Relaxed structures: Zn3WN4

In Zn3WN4, a fraction x of the Zn atoms was replaced by Cd. Every composition used one cell of 16 atoms with 6 of these sites, and the atoms and the lattice relaxed.

Zn5CdW2N8 (P1), relaxed in PBEsol (VASP):
16
Lattice="6.5555 0.0046 -0.0158 0.004 5.6997 -0.0066 -0.0129 -0.0062 5.3811" pbc="T T T"
N 3.29 1.884 0.402
N 6.548 2.031 0.561
N 5.012 4.726 0.574
N 1.567 4.72 0.791
Zn 1.635 1.007 1.224
Zn 4.927 0.951 1.223
Zn 3.32 3.784 1.224
W 6.531 3.8 1.217
N 6.414 3.736 3.064
N 1.698 1.143 3.247
N 3.404 3.612 3.244
N 4.816 0.939 3.262
W 3.298 1.876 3.906
Zn 6.498 1.887 3.91
Cd 1.637 4.752 3.944
Zn 4.906 4.755 3.933

ZnCd2WN4 (Pc), relaxed in PBEsol (VASP):
{"group": "Pc", "cell": {"a": 5.598, "b": 5.853, "c": 8.821, "beta": 128.93}, "sites": [["Cd", "2a", 0.2692, 0.3369, 0.9996], ["Cd", "2a", 0.5207, 0.1665, 0.7531], ["N", "2a", 0.0891, 0.1567, 0.7215], ["N", "2a", 0.4183, 0.3083, 0.4804], ["N", "2a", 0.6878, 0.1899, 0.2779], ["N", "2a", 0.888, 0.3703, 0.0192], ["W", "2a", 0.77, 0.323, 0.5], ["Zn", "2a", 0.0176, 0.1738, 0.2483]]}

ZnCd5W2N8 (P1), relaxed in PBEsol (VASP):
16
Lattice="6.9158 0.0034 0.0151 0.0029 5.9496 0.0089 0.0123 0.0084 5.6761" pbc="T T T"
N 3.442 1.934 0.338
N 1.515 4.87 0.49
N 0.019 2.26 0.708
N 5.358 4.856 0.719
Cd 5.202 1.026 1.343
W 0.031 4.032 1.297
Cd 3.397 3.962 1.329
Cd 1.715 0.956 1.355
N 0.156 4.122 3.17
N 1.96 0.927 3.579
N 5.03 1.138 3.567
N 3.325 3.748 3.571
Cd 0.078 2.044 4.142
Zn 1.753 4.93 4.147
W 3.443 1.953 4.163
Cd 5.18 4.915 4.151

Cd3WN4 (Pmn21), relaxed in PBEsol (VASP):
{"group": "Pmn2_1", "cell": {"a": 6.961, "b": 6.053, "c": 5.761}, "sites": [["Cd", "2a", 0, 0.3398, 0.7305], ["Cd", "4b", 0.2479, 0.1716, 0.2332], ["N", "2a", 0, 0.3821, 0.1188], ["N", "2a", 0, 0.6744, 0.5527], ["N", "4b", 0.2224, 0.8198, 0.1208], ["W", "2a", 0, 0.6738, 0.2292]]}
